Ag3HgSe2 (R32)

Ag3HgSe2 was modelled from Ag3AuSe2 (R32) by replacing Au by Hg.

Our DFT code relaxed the cell in r2SCAN, with our DFT code's soft PAW datasets, plane waves to 500 eV, Gaussian smearing of 0.1 eV. A copy was also relaxed with PBEsol (VASP), the machine-learned potential SevenNet-l3i5 and LDA (our DFT code).

Computing times, on virtual CPUs of a shared AMD EPYC server
Method | k-points | One run
r2SCAN (our DFT code) | 7×7×7 | 52 s on 1 CPU
r2SCAN (GPAW) | 7×7×7 | not given
PBEsol (VASP) | 7×7×7 | not given
LDA (our DFT code) | 7×7×7 | 29 s on 1 CPU
r2SCAN-L (VASP) | 7×7×7 | not given
SCAN (GPAW) | 7×7×7 | not given
HSE06 (VASP) | 6×6×6 | not given
SevenNet-l3i5 | n/a | under 1 s on 1 CPU
One run is the wall time to compute the 6-atom cell from scratch, at fixed geometry with those k-points, plus any analysis of its bands, orbitals and charges, which differs between methods. HSE06 (VASP) takes its exact exchange from every second k-point along each axis.

A machine-learned potential finds that this structure, once disturbed, distorts and gains at least 42 meV per atom. The density of states is a broadened average over interpolated bands, and can be 20% or more from the value at the Fermi level itself.

{"space_group": "R32 (No. 155, hexagonal axes)", "abc_angstrom": [7.028, 7.028, 9.504], "angles": [90, 90, 120], "sites": [["Se", "6c", 0, 0, 0.198], ["Ag", "9d", 0, 0.7118, 0], ["Hg", "3b", 0, 0, 0.5]]}

Formation energy (eV/atom): r2SCAN gives −0.036, PBEsol gives 0.023, SevenNet-l3i5 gives −0.019, LDA gives 0.045
Volume per atom (Å³): r2SCAN gives 22.59, PBEsol gives 21.73, SevenNet-l3i5 gives 23.42, LDA gives 20.88
Bulk modulus (GPa): SevenNet-l3i5 gives 48
Density of states at E_F (states/eV per atom): r2SCAN gives 0.17, PBEsol gives 0.16, LDA gives 0.16

It has no band gap in r2SCAN. It has none in HSE06 either. r2SCAN+SOC in our DFT code has no result, as its electronic state failed the program's own checks.

At 0 K, SevenNet-l3i5 finds a vibration that is very soft or unstable.